Relaxed structures: Pb6S2Se3Te

In Pb6S2Se3Te, every Pb atom was replaced by Ge or Sn. Each began in the structure of Pb6S2Se3Te, and the atoms and the lattice relaxed within its symmetry.

Pb6S2Se3Te (C2/m), relaxed in PBEsol:
{"group": "C2/m", "cell": {"a": 18.788, "b": 4.313, "c": 8.625, "beta": 103.33}, "sites": [["Pb", "4i", 0.0043, 0.5, 0.2648], ["Pb", "4i", 0.1699, 0, 0.5793], ["Pb", "4i", 0.1725, 0, 0.0948], ["S", "4i", 0.1701, 0.5, 0.3348], ["Se", "2c", 0, 0, 0.5], ["Se", "4i", 0.1628, 0.5, 0.8308], ["Te", "2a", 0, 0, 0]]}

Sn6S2Se3Te (C2/m), held on the lattice of Pb6S2Se3Te, relaxed in PBEsol:
{"group": "C2/m", "cell": {"a": 18.789, "b": 4.313, "c": 8.625, "beta": 103.34}, "sites": [["S", "4i", 0.1733, 0.5, 0.3179], ["Se", "2c", 0, 0, 0.5], ["Se", "4i", 0.1614, 0.5, 0.8153], ["Sn", "4i", 0.0007, 0.5, 0.7351], ["Sn", "4i", 0.1703, 0, 0.5912], ["Sn", "4i", 0.1722, 0, 0.1116], ["Te", "2a", 0, 0, 0]]}
